Computed properties of BaGeSi (R3m)

BaGeSi was derived from CaGeSi (R3m; itself made from CaGe2 by substitution) by replacing Ca by Ba.

How was it computed?
We optimised the atoms and lattice with plane-wave PBE in our DFT code, keeping the symmetry. For comparison we relaxed it with the machine-learned potential PET-OMAD-S and PBEsol (VASP).

Computing times, on virtual CPUs of a shared Intel Xeon (Granite Rapids) server
Method | k-points | One run
PBE (our DFT code) | 11×11×11 | 26 s on 1 CPU
PBEsol (VASP) | 11×11×11 | not given
TPSS (VASP) | 11×11×11 | not given
PET-OMAD-S | n/a | under 1 s on 1 CPU
One run is the wall time to compute the 3-atom cell from scratch, at fixed geometry with those k-points, plus any analysis of its bands, orbitals and charges, which differs between methods.

The density of states is a broadened average over interpolated bands, and can be 20% or more from the value at the Fermi level itself. The Fermi velocity is from interpolated bands, which at times puts it 10 to 20% too low.

Where are the atoms?
The crystal is trigonal (R3m). Its primitive cell in POSCAR format:
BaGeSi
1.0
-2.0509 -3.5523 0
-4.1018 0 0
2.0509 -1.1841 -5.9379
Si Ba Ge
1 1 1
Direct
0.1949 0.6103 0.4154
0.9994 0.0012 0.0018
0.8057 0.3885 0.5828

What is known of its stability?
At 0 K, PET-OMAD-S finds no imaginary vibration in a supercell of 24 atoms.

What does the calculation predict?
Property | PBE | PET-OMAD-S | PBEsol
Formation energy (eV/atom) | −0.319 | −0.353 | −0.327
Volume per atom (Å³) | 28.84 | 27.50 | 27.96
Bulk modulus (GPa) | n/a | 46 | n/a
Density of states at E_F (states/eV per atom) | 0.25 | n/a | 0.35
Mean Fermi velocity (10⁵ m/s) | 3.8 | n/a | 3.8

It has no band gap in PBE, and the states at the Fermi level are mainly Ba d and Si p.